Crystal record: Cs2Na3LiBiAs (Pm)

Cs2Na3LiBiAs was built from Cs2Na3LiAs2 (Pm) by replacing 50% of the As by P in an ordered pattern, then replacing P by Bi.

Our DFT code relaxed the cell in HSE06, with our DFT code's soft PAW datasets, plane waves to 420 eV, Gaussian smearing of 0.02 eV. A copy was also relaxed with r2SCAN (our DFT code) and the machine-learned potential PET-OMat-S.

Computing times, on virtual CPUs of a shared AMD EPYC server
Method | k-points | One run
HSE06 (our DFT code) | 4×5×4 | 2 min on 2 CPUs
r2SCAN (our DFT code) | 4×5×4 | 80 s on 1 CPU
r2SCAN+D3(BJ) (our DFT code) | 4×5×4 | 45 s on 1 CPU
r2SCANh (our DFT code) | 2×3×2 | 1.9 min on 1 CPU
PET-OMat-S | n/a | under 1 s on 1 CPU
One run is the wall time to compute the 8-atom cell from scratch, at fixed geometry with those k-points, plus any analysis of its bands, orbitals and charges, which differs between methods. Semilocal runs correct the energies, forces and stresses of r2SCANh (our DFT code) for a coarse k-mesh, and a single run's time leaves them out.

Spin-orbit coupling is left out of the properties listed below, though the crystal holds Bi.

The crystal is monoclinic, Pm (No. 6), with a = 7.425 Å, b = 5.183 Å, c = 7.464 Å, β = 91.0°. Its sites are Li 1b (0.723, 1/2, 0.341); Na 1a (0.808, 0, 0.523), 1a (0.206, 0, 0.527), 1b (0.288, 1/2, 0.315); Bi 1a (0.517, 0, 0.225); As 1b (0.996, 1/2, 0.583); Cs 1a (0.000, 0, 0.999), 1b (0.512, 1/2, 0.820).

Property | Method and value
Band gap (eV) | HSE06 gives 0.57, r2SCAN gives 0.51
Formation energy (eV/atom) | HSE06 gives −0.460, r2SCAN gives −0.528, PET-OMat-S gives −0.391
Volume per atom (Å³) | HSE06 gives 35.90, r2SCAN gives 35.79, PET-OMat-S gives 36.89
Bulk modulus (GPa) | PET-OMat-S gives 12

In HSE06 the gap is nearly direct. All-electron PBEsol in the program FLEUR disagrees on the band gap, giving 0.06 eV. PBEsol in the program VASP disagrees on the band gap, giving 0.09 eV. SCAN+rVV10 in the program VASP has no result, as its relaxation didn't settle in 14 steps. The hybrid r2SCANh in the program VASP has no result, as its relaxation didn't settle in 14 steps.

At 0 K, HSE06 finds no imaginary vibration at the zone centre.